Computed properties of NaTi2Cl6 (P-31m)

The starting structure is a calculated one from the Alexandria database (agm005709484).

Method
We optimised the atoms and lattice with plane-wave r2SCAN in our DFT code, keeping the symmetry. For comparison we relaxed it with PBEsol (our DFT code) and the machine-learned potential SevenNet-0.

Computing times, on virtual CPUs of a shared AMD EPYC server
Method | k-points | One run
r2SCAN (our DFT code) | 6×6×5 | 67 s on 1 CPU
r2SCAN (VASP) | 6×6×5 | not given
PBEsol (our DFT code) | 6×6×5 | 40 s on 1 CPU
SCAN (VASP) | 6×6×5 | not given
TASK (VASP) | 6×6×5 | not given
SevenNet-0 | n/a | under 1 s on 1 CPU
One run is the wall time to compute the 9-atom cell from scratch, at fixed geometry with those k-points, plus any analysis of its bands, orbitals and charges, which differs between methods.

Bulk NaTi2Cl6 was computed with parallel spins. At its relaxed geometry under PBEsol, the lower of two antiparallel starts ends within 15 meV per magnetic atom, so the true order is left open.

Structure
The crystal is trigonal (P-31m). Its primitive cell in fractional coordinates:
a, b, c = 6.242, 6.242, 6.283 Å; α, β, γ = 90°, 90°, 120°
Na 0 0 0
Cl 0.3472 0 0.2764
Cl 0.6528 0 0.7236
Cl 0 0.3472 0.2764
Cl 0 0.6528 0.7236
Cl 0.6528 0.6528 0.2764
Cl 0.3472 0.3472 0.7236
Ti 0.3333 0.6667 0.5
Ti 0.6667 0.3333 0.5

Stability
At 0 K, PBEsol finds no imaginary vibration at the zone centre.

Properties
Band gap (eV): r2SCAN gives 0.00, PBEsol gives 0.17
Formation energy (eV/atom): r2SCAN gives −1.945, PBEsol gives −1.689, SevenNet-0 gives −1.693
Spin moment per atom (μB): r2SCAN gives 0.33, PBEsol gives 0.33
Volume per atom (Å³): r2SCAN gives 23.56, PBEsol gives 22.89, SevenNet-0 gives 24.27
Bulk modulus (GPa): PBEsol gives 26, SevenNet-0 gives 17
Shear modulus (GPa): PBEsol gives 13, SevenNet-0 gives 4

It has no band gap in r2SCAN. The hybrid HSE06 in our DFT code has no result, as its electronic state failed the program's own checks. The hybrid HSE06 in the program VASP has no result, as it failed a test of convergence.